Computed properties of Ni5CuAl6 (Cmmm)

The starting structure is that of NiAl (Pm-3m), with 1/6 of the Ni replaced by Cu in one ordered arrangement.

Method
We optimised the atoms and lattice with plane-wave PBEsol in VASP, keeping the symmetry. For comparison we relaxed it with the machine-learned potential MACE-MPA-0.

Computing times, on virtual CPUs of a shared server
Method | k-points | One run
PBEsol (VASP) | 9×9×6 | 3.3 min on 2 CPUs
r2SCAN (VASP) | 9×9×6 | 5.5 min on 8 CPUs
MACE-MPA-0 | n/a | under 1 s on 1 CPU
One run is the wall time to compute the 12-atom cell from scratch, at fixed geometry with those k-points, plus any analysis of its bands, orbitals and charges, which differs between methods.

The density of states is a broadened average over interpolated bands, and can be 20% or more from the value at the Fermi level itself. The properties listed below are for a state with no moment on Ni. The k-mesh alone can make changes of about 3% in the density of states, so its trend here is hardly resolved.

Structure
Orthorhombic, Cmmm (No. 65), with a = 4.058 Å, b = 12.178 Å, c = 5.781 Å
Al 8n (0, 0.1686, 0.253), 4l (0, 1/2, 0.254)
Ni 4i (0, 0.3328, 0), 4j (0, 0.3344, 1/2), 2d (0, 0, 1/2)
Cu 2a (0, 0, 0)

Properties
Property | PBEsol | MACE-MPA-0
Formation energy (eV/atom) | −0.614 | −0.587
Volume per atom (Å³) | 11.90 | 12.14
Bulk modulus (GPa) | n/a | 165
Density of states within 0.4 eV of E_F (states/eV per atom) | 0.34 | n/a

It has no band gap in PBEsol, and the states at the Fermi level are mainly Ni d. The force field EAM disagrees on the bulk modulus, giving 79 GPa.

Stability
At 0 K, MACE-MPA-0 finds no imaginary vibration at the zone centre.